Relaxed structures from a DFT study of interstitial Na in HfO2 (Pca21)

They can include metastable forms and reference structures, such as a clean host or a free molecule. Learned potentials proposed many of the starting structures, and made any amorphous part.

A periodic cell (Hf32NaO64, net moment 1 μB), relaxed in DD-RSH-CAM:
97
Lattice="10.4923 0 0 5.2462 -10.0601 0 5.2462 0 -10.1175" pbc="T T T"
Hf 13.245 -6.211 -10.078
Hf 10.649 -3.811 -10.097
Hf 15.891 -3.837 -10.105
Hf 8.015 -1.139 -10.091
Hf 13.293 -1.136 -10.073
Hf 18.497 -6.253 -10.029
O 19.914 -9.998 -8.923
O 14.53 -9.826 -8.835
O 11.899 -5.131 -8.837
O 17.154 -5.143 -8.829
O 9.268 -4.802 -8.835
O 14.517 -4.821 -8.839
O 11.841 -0.165 -8.813
O 6.714 -0.085 -8.832
O 11.31 -7.684 -8.465
O 16.451 -7.695 -8.502
O 13.837 -7.168 -8.303
O 5.946 -2.834 -8.327
O 11.168 -2.834 -8.276
O 13.795 -2.184 -8.31
O 8.547 -2.144 -8.307
O 8.567 -7.201 -8.235
Hf 12.97 -8.837 -7.559
Hf 15.54 -6.143 -7.57
Hf 10.333 -6.047 -7.6
Hf 7.686 -3.822 -7.566
Hf 10.268 -1.16 -7.553
Hf 12.927 -3.824 -7.548
Hf 5.033 -1.267 -7.516
Hf 17.795 -8.852 -7.413
Na 9.931 -8.648 -7.414
O 8.88 -9.971 -6.331
O 14.227 -9.913 -6.301
O 6.454 -5.194 -6.299
O 11.687 -5.193 -6.302
O 9.075 -4.821 -6.309
O 14.311 -4.823 -6.301
O 6.289 -0.048 -6.33
O 11.629 -0.32 -6.19
O 12.386 -7.855 -5.754
O 9.799 -7.208 -5.794
O 14.982 -7.176 -5.799
O 7.082 -2.797 -5.816
O 4.489 -2.216 -5.754
O 9.718 -2.199 -5.764
O 12.384 -2.882 -5.748
O 7.117 -7.86 -5.64
Hf 15.848 -8.872 -5.041
Hf 8.051 -6.174 -5.03
Hf 13.275 -6.188 -5.029
Hf 5.398 -3.869 -5.012
Hf 10.652 -3.831 -5.016
Hf 8.004 -1.186 -5.015
Hf 13.23 -1.193 -5.009
Hf 10.661 -8.827 -4.872
O 9.275 -9.897 -3.768
O 14.501 -9.899 -3.783
O 6.667 -5.2 -3.765
O 11.891 -5.208 -3.76
O 9.269 -4.838 -3.769
O 14.523 -4.847 -3.757
O 6.653 -0.162 -3.768
O 11.887 -0.169 -3.746
O 8.624 -7.229 -3.299
O 13.828 -7.212 -3.266
O 8.569 -2.185 -3.259
O 5.93 -7.877 -3.207
O 11.22 -7.865 -3.179
O 5.955 -2.842 -3.243
O 11.2 -2.845 -3.242
O 3.332 -2.188 -3.199
Hf 7.688 -8.868 -2.541
Hf 12.975 -8.881 -2.496
Hf 5.054 -6.208 -2.478
Hf 10.301 -6.171 -2.482
Hf 12.94 -3.861 -2.473
Hf 7.683 -3.84 -2.481
Hf 5.059 -1.185 -2.485
Hf 10.312 -1.175 -2.518
O 9.065 -9.863 -1.257
O 14.335 -9.87 -1.268
O 1.213 -0.193 -1.253
O 6.422 -5.187 -1.234
O 11.664 -5.196 -1.231
O 3.795 -4.862 -1.218
O 9.041 -4.858 -1.242
O 6.461 -0.176 -1.247
O 7.16 -7.861 -0.786
O 9.74 -2.19 -0.753
O 12.404 -7.882 -0.744
O 4.501 -7.213 -0.712
O 9.734 -7.199 -0.743
O 1.891 -2.83 -0.706
O 7.135 -2.822 -0.707
O 4.516 -2.148 -0.699
Hf 5.451 -8.889 -0.051
Hf 10.638 -8.866 -0.027
